Relaxed structures: Mg5La2Sc

Films of Mg5La2Sc with (100) faces were cut to different thicknesses. Each has the bulk's composition, and bare surfaces. Indices refer to the conventional cell of the ordered crystal (I4/mmm). The in-plane lattice was held at the bulk's, and all atoms relaxed.

Mg5La2Sc (I4/mmm), relaxed in PBEsol (VASP):
{"group": "I4/mmm", "cell": {"a": 4.998, "c": 16.564}, "sites": [["La", "4e", 0, 0, 0.2577], ["Mg", "2b", 0, 0, 0.5], ["Mg", "8g", 0, 0.5, 0.1083], ["Sc", "2a", 0, 0, 0]]}

The (100) surface of Mg5La2Sc (I4/mmm), 5.0 Å film, relaxed in r2SCAN (VASP) (doubtful: the cells may differ in a second way, such as a distortion that only some of them made, so their differences needn't come from the stated change):
16
Lattice="16.5098 0 0 0 5.0936 0 0 0 15.4989" pbc="T T F"
Mg 1.845 0 6.217
Mg 14.665 0 6.217
Mg 6.539 0 6.381
Mg 9.97 0 6.381
Mg 0 2.547 6.574
La 4.098 2.547 6.809
La 12.412 2.547 6.809
Sc 8.255 2.547 7.004
Sc 0 0 8.495
La 4.157 0 8.69
La 12.352 0 8.69
Mg 8.255 0 8.925
Mg 1.715 2.547 9.118
Mg 14.794 2.547 9.118
Mg 6.41 2.547 9.281
Mg 10.1 2.547 9.281

The (100) surface of Mg5La2Sc (I4/mmm), 5.0 Å film, relaxed in PBEsol (VASP) (doubtful: the cells may differ in a second way, such as a distortion that only some of them made, so their differences needn't come from the stated change):
16
Lattice="16.5636 0 0 0 4.998 0 0 0 15.4989" pbc="T T F"
Mg 1.908 0 6.193
Mg 14.656 0 6.193
Mg 6.56 0 6.422
Mg 10.004 0 6.422
Mg 0 2.499 6.5
La 4.128 2.499 6.843
La 12.436 2.499 6.843
Sc 8.282 2.499 7.09
Sc 0 0 8.409
La 4.154 0 8.656
La 12.41 0 8.656
Mg 8.282 0 8.999
Mg 1.722 2.499 9.076
Mg 14.842 2.499 9.076
Mg 6.374 2.499 9.306
Mg 10.19 2.499 9.306

The (100) surface of Mg5La2Sc (I4/mmm), 7.5 Å film, relaxed in r2SCAN (VASP) (doubtful: the cell's symmetry or starting geometry may have kept it from a lower structure):
24
Lattice="16.5098 0 0 0 5.0936 0 0 0 17.9979" pbc="T T F"
La 4.157 2.547 6.38
La 12.353 2.547 6.38
Mg 6.529 0 6.451
Mg 9.981 0 6.451
Mg 1.8 0 6.585
Mg 14.709 0 6.585
Sc 8.255 2.547 6.626
Mg 0 2.547 6.778
Sc 0 0 8.999
La 4.376 0 8.999
Mg 8.255 0 8.999
La 12.134 0 8.999
Mg 1.961 2.547 8.999
Mg 6.441 2.547 8.999
Mg 10.068 2.547 8.999
Mg 14.549 2.547 8.999
Mg 0 2.547 11.22
Mg 1.8 0 11.413
Mg 14.709 0 11.413
Sc 8.255 2.547 11.372
Mg 6.529 0 11.547
Mg 9.981 0 11.547
La 4.157 2.547 11.617
La 12.353 2.547 11.617

The (100) surface of Mg5La2Sc (I4/mmm), 7.5 Å film, relaxed in PBEsol (VASP) (doubtful: the cell's symmetry or starting geometry may have kept it from a lower structure):
24
Lattice="16.5636 0 0 0 4.998 0 0 0 17.9979" pbc="T T F"
Mg 6.523 0 6.47
Mg 10.04 0 6.47
La 4.18 2.499 6.464
La 12.384 2.499 6.464
Mg 1.848 0 6.628
Mg 14.715 0 6.628
Sc 8.282 2.499 6.654
Mg 0 2.499 6.798
Sc 0 0 8.999
La 4.4 0 8.999
Mg 8.282 0 8.999
La 12.164 0 8.999
Mg 1.999 2.499 8.999
Mg 6.459 2.499 8.999
Mg 10.105 2.499 8.999
Mg 14.565 2.499 8.999
Mg 0 2.499 11.2
Sc 8.282 2.499 11.344
Mg 1.848 0 11.369
Mg 14.715 0 11.369
Mg 6.523 0 11.528
Mg 10.04 0 11.528
La 4.18 2.499 11.533
La 12.384 2.499 11.533

The (100) surface of Mg5La2Sc (I4/mmm), 10.0 Å film, relaxed in r2SCAN (VASP) (doubtful: the cells may differ in a second way, such as a distortion that only some of them made, so their differences needn't come from the stated change):
32
Lattice="16.5098 0 0 0 5.0936 0 0 0 20.4968" pbc="T T F"
Mg 6.689 0 6.191
Mg 9.821 0 6.191
Mg 1.818 0 6.378
Mg 14.692 0 6.378
La 4.277 2.547 6.572
La 12.232 2.547 6.572
Mg 0 2.547 6.693
Sc 8.255 2.547 7
La 4.353 0 8.596
La 12.157 0 8.596
Sc 0 0 8.767
Mg 1.935 2.547 8.999
Mg 14.575 2.547 8.999
Mg 8.255 0 9.101
Mg 6.366 2.547 9.356
Mg 10.144 2.547 9.356
Mg 1.889 0 11.141
Mg 14.621 0 11.141
Mg 0 2.547 11.396
Mg 6.32 0 11.498
Mg 10.19 0 11.498
Sc 8.255 2.547 11.729
La 3.902 2.547 11.901
La 12.608 2.547 11.901
Sc 0 0 13.496
Mg 8.255 0 13.804
La 3.978 0 13.925
La 12.532 0 13.925
Mg 6.437 2.547 14.119
Mg 10.073 2.547 14.119
Mg 1.566 2.547 14.306
Mg 14.944 2.547 14.306

The (100) surface of Mg5La2Sc (I4/mmm), 10.0 Å film, relaxed in PBEsol (VASP) (doubtful: the cells may differ in a second way, such as a distortion that only some of them made, so their differences needn't come from the stated change):
32
Lattice="16.5636 0 0 0 4.998 0 0 0 20.4968" pbc="T T F"
Mg 6.722 0 6.226
Mg 9.841 0 6.226
Mg 1.932 0 6.437
Mg 14.632 0 6.437
Mg 0 2.499 6.668
La 4.385 2.499 6.687
La 12.179 2.499 6.687
Sc 8.282 2.499 7.124
La 4.41 0 8.628
La 12.153 0 8.628
Sc 0 0 8.719
Mg 1.981 2.499 8.953
Mg 14.583 2.499 8.953
Mg 8.282 0 9.191
Mg 6.381 2.499 9.448
Mg 10.183 2.499 9.448
Mg 1.901 0 11.049
Mg 14.663 0 11.049
Mg 0 2.499 11.306
Mg 6.301 0 11.543
Mg 10.262 0 11.543
Sc 8.282 2.499 11.778
La 3.872 2.499 11.869
La 12.692 2.499 11.869
Sc 0 0 13.373
La 3.897 0 13.81
Mg 8.282 0 13.829
La 12.667 0 13.81
Mg 6.35 2.499 14.059
Mg 10.214 2.499 14.059
Mg 1.559 2.499 14.27
Mg 15.004 2.499 14.27

The (100) surface of Mg5La2Sc (I4/mmm), 12.5 Å film, relaxed in r2SCAN (VASP) (doubtful: the cell's symmetry or starting geometry may have kept it from a lower structure):
40
Lattice="16.5098 0 0 0 5.0936 0 0 0 22.9957" pbc="T T F"
Mg 6.565 0 6.372
Mg 9.944 0 6.372
La 4.132 2.547 6.412
La 12.377 2.547 6.412
Mg 1.719 0 6.555
Mg 14.791 0 6.555
Sc 8.255 2.547 6.568
Mg 0 2.547 6.677
La 4.335 0 8.847
La 12.175 0 8.847
Mg 8.255 0 8.985
Mg 1.849 2.547 8.979
Mg 6.486 2.547 8.997
Mg 10.024 2.547 8.997
Mg 14.661 2.547 8.979
Sc 0 0 9.059
Mg 1.864 0 11.498
Mg 6.471 0 11.498
Mg 10.039 0 11.498
Mg 14.646 0 11.498
Mg 0 2.547 11.498
La 4.049 2.547 11.498
Sc 8.255 2.547 11.498
La 12.461 2.547 11.498
Sc 0 0 13.936
Mg 8.255 0 14.011
Mg 1.849 2.547 14.017
Mg 6.486 2.547 13.998
Mg 10.024 2.547 13.998
Mg 14.661 2.547 14.017
La 4.335 0 14.149
La 12.175 0 14.149
Mg 0 2.547 16.319
Mg 1.719 0 16.44
Mg 14.791 0 16.44
Sc 8.255 2.547 16.428
Mg 6.565 0 16.624
Mg 9.944 0 16.624
La 4.132 2.547 16.584
La 12.377 2.547 16.584

The (100) surface of Mg5La2Sc (I4/mmm), 12.5 Å film, relaxed in PBEsol (VASP) (doubtful: the cell's symmetry or starting geometry may have kept it from a lower structure):
40
Lattice="16.5636 0 0 0 4.998 0 0 0 22.9957" pbc="T T F"
Mg 6.569 0 6.371
Mg 9.994 0 6.371
Mg 1.767 0 6.61
Mg 14.796 0 6.61
La 4.158 2.499 6.612
La 12.405 2.499 6.612
Sc 8.282 2.499 6.713
Mg 0 2.499 6.771
La 4.343 0 8.839
La 12.221 0 8.839
Mg 8.282 0 9.002
Sc 0 0 9.068
Mg 1.881 2.499 9.058
Mg 6.483 2.499 9.09
Mg 10.081 2.499 9.09
Mg 14.683 2.499 9.058
Mg 1.897 0 11.498
Mg 6.459 0 11.498
Mg 10.105 0 11.498
Mg 14.667 0 11.498
Mg 0 2.499 11.498
La 4.094 2.499 11.498
Sc 8.282 2.499 11.498
La 12.469 2.499 11.498
Sc 0 0 13.927
Mg 1.881 2.499 13.938
Mg 6.483 2.499 13.906
Mg 10.081 2.499 13.906
Mg 14.683 2.499 13.938
Mg 8.282 0 13.994
La 4.343 0 14.156
La 12.221 0 14.156
Mg 0 2.499 16.225
Sc 8.282 2.499 16.283
Mg 1.767 0 16.385
Mg 14.796 0 16.385
La 4.158 2.499 16.384
La 12.405 2.499 16.384
Mg 6.569 0 16.625
Mg 9.994 0 16.625
